Crystal record: AgInSn3 (C2/m)

The starting structure is a calculated one from the Alexandria database (agm003729969).

Method
Structure relaxed by r2SCAN in our DFT code. Relaxed separately: PBEsol (our DFT code) and the machine-learned potential SevenNet-0.

Computing times, on virtual CPUs of a shared AMD EPYC server
Method | k-points | One run
r2SCAN (our DFT code) | 5×5×6 | 92 s on 1 CPU
r2SCAN (VASP) | 5×5×6 | not given
PBEsol (our DFT code) | 5×5×6 | 59 s on 1 CPU
v2-sregTM (VASP) | 5×5×6 | not given
r2SCAN+SOC (our DFT code) | 5×5×6 | 2.5 min on 4 CPUs
HISS (our DFT code) | 5×5×6 | 2.5 min on 8 CPUs
HSE06 (our DFT code) | 5×5×6 | 2.6 min on 8 CPUs
SevenNet-0 | n/a | under 1 s on 1 CPU
One run is the wall time to compute the 10-atom cell from scratch, at fixed geometry with those k-points, plus any analysis of its bands, orbitals and charges, which differs between methods.

The density of states is a broadened average over interpolated bands, and can be 20% or more from the value at the Fermi level itself.

Structure
data_AgInSn3
_symmetry_space_group_name_H-M 'C2/m'
_symmetry_Int_Tables_number 12
_cell_length_a 10.284
_cell_length_b 8.758
_cell_length_c 6.387
_cell_angle_alpha 90
_cell_angle_beta 113.97
_cell_angle_gamma 90
loop_
_atom_site_label
_atom_site_fract_x
_atom_site_fract_y
_atom_site_fract_z
Ag1 0.2501 0 0.0048
In1 0.0641 0 0.262
Sn1 0.5655 0 0.2636
Sn2 0.3362 0.251 0.3435

Properties
Method | Formation energy (eV/atom) | Volume per atom (Å³) | Density of states at E_F (states/eV per atom) | Highest phonon at Γ (cm⁻¹)
r2SCAN | 0.145 | 26.28 | 0.44 | n/a
PBEsol | 0.028 | 25.46 | 0.48 | 138
SevenNet-0 | −0.007 | 27.17 | n/a | 112

It has no band gap in r2SCAN. It has none in HISS or HSE06 either.

Stability
At 0 K, PBEsol finds almost no stiffness against one strain. In r2SCAN it is unstable against its elements.